PtNiGeSi (P21/m)

PtNiGeSi was modelled from PtPdGeSi (P21/m; itself made from PtSi by substitution) by replacing Pd by Ni.

The geometry is from PBEsol (420 eV cutoff) under symmetry constraints. Values from the machine-learned potential PET-OMat-S and r2SCAN follow a separate relaxation.

Computing times, on virtual CPUs of a shared Intel Xeon (Granite Rapids) server
Method | k-points | One run
PBEsol | 7×11×7 | 4.2 min on 1 CPU
r2SCAN | 7×11×7 | 3.1 min on 1 CPU
PET-OMat-S | n/a | under 1 s on 1 CPU
One run is the wall time to compute the 8-atom cell from scratch, at fixed geometry with those k-points, plus any analysis of its bands, orbitals and charges, which differs between methods.

The density of states is a broadened average over interpolated bands, and can be 20% or more from the value at the Fermi level itself. The properties listed below are for a state with no moment on Ni.

Property | PBEsol | PET-OMat-S | r2SCAN
Formation energy (eV/atom) | −0.551 | −0.474 | −0.478
Volume per atom (Å³) | 14.08 | 14.65 | 14.26
Bulk modulus (GPa) | n/a | 142 | n/a
Density of states at E_F (states/eV per atom) | 0.37 | n/a | 0.35

It has no band gap in PBEsol.

At 0 K, PET-OMat-S finds no imaginary vibration in a supercell of 64 atoms.

The crystal is monoclinic, P21/m (No. 11), with a = 5.308 Å, b = 3.543 Å, c = 5.992 Å, β = 90.1°. Its sites are Si 2e (0.169, 1/4, 0.417); Ge 2e (0.712, 1/4, 0.083); Ni 2e (0.002, 1/4, 0.788); Pt 2e (0.506, 1/4, 0.689).